Relaxed structures: PtTe2

In PtTe2, one Pt atom in 9 was replaced by Al, Ga or Bi. All runs used one cell of 27 atoms, in which the atoms and the lattice relaxed.

PtTe2 (P-3m1), relaxed in r2SCAN:
{"group": "P-3m1", "cell": {"a": 4.045, "c": 5.536}, "sites": [["Pt", "1a", 0, 0, 0], ["Te", "2d", "1/3", "2/3", 0.7531]]}

Al substituting for Pt in PtTe2 (P-3m1), 1 in 9, relaxed in r2SCAN:
{"group": "R-3m", "cell": {"a": 12.067, "c": 17.348}, "sites": [["Al", "3a", 0, 0, 0], ["Pt", "6c", 0, 0, 0.331], ["Pt", "18f", 0, 0.3332, 0], ["Te", "18h", 0.109, 0.5545, 0.584], ["Te", "18h", 0.1098, 0.5549, 0.9193], ["Te", "18h", 0.1109, 0.2218, 0.5892]]}

Al substituting for Pt in PtTe2 (P-3m1), 1 in 9, relaxed in PBEsol (doubtful: it relaxed to a cell whose proportions differ from the given one's by over 8%):
{"group": "R-3m", "cell": {"a": 12.096, "c": 15.698}, "sites": [["Al", "3a", 0, 0, 0], ["Pt", "6c", 0, 0, 0.3329], ["Pt", "18f", 0, 0.3332, 0], ["Te", "18h", 0.1092, 0.5546, 0.5775], ["Te", "18h", 0.1108, 0.5554, 0.9132], ["Te", "18h", 0.1109, 0.5554, 0.2477]]}

Ga substituting for Pt in PtTe2 (P-3m1), 1 in 9, relaxed in r2SCAN:
{"group": "R-3m", "cell": {"a": 12.111, "c": 16.848}, "sites": [["Ga", "3a", 0, 0, 0], ["Pt", "6c", 0, 0, 0.3322], ["Pt", "18f", 0, 0.3335, 0], ["Te", "18h", 0.1062, 0.5531, 0.5815], ["Te", "18h", 0.1104, 0.5552, 0.9179], ["Te", "18h", 0.111, 0.2221, 0.5863]]}

Ga substituting for Pt in PtTe2 (P-3m1), 1 in 9, relaxed in PBEsol:
{"group": "R-3m", "cell": {"a": 12.114, "c": 15.628}, "sites": [["Ga", "3a", 0, 0, 0], ["Pt", "6c", 0, 0, 0.3332], ["Pt", "18f", 0, 0.3335, 0], ["Te", "18h", 0.1062, 0.5531, 0.5768], ["Te", "18h", 0.111, 0.5555, 0.2471], ["Te", "18h", 0.1111, 0.5555, 0.9131]]}

Bi substituting for Pt in PtTe2 (P-3m1), 1 in 9, relaxed in r2SCAN:
{"group": "R-3m", "cell": {"a": 12.211, "c": 17.064}, "sites": [["Bi", "3a", 0, 0, 0], ["Pt", "6c", 0, 0, 0.3321], ["Pt", "18f", 0, 0.3362, 0], ["Te", "18h", 0.0898, 0.5449, 0.5764], ["Te", "18h", 0.1105, 0.221, 0.587], ["Te", "18h", 0.1105, 0.5553, 0.9193]]}

Bi substituting for Pt in PtTe2 (P-3m1), 1 in 9, relaxed in PBEsol (doubtful: it relaxed to a cell whose proportions differ from the given one's by over 8%):
{"group": "R-3m", "cell": {"a": 12.246, "c": 15.754}, "sites": [["Bi", "3a", 0, 0, 0], ["Pt", "6c", 0, 0, 0.3328], ["Pt", "18f", 0, 0.3366, 0], ["Te", "18h", 0.0906, 0.5453, 0.5732], ["Te", "18h", 0.1103, 0.2205, 0.5806], ["Te", "18h", 0.1109, 0.2219, 0.2475]]}
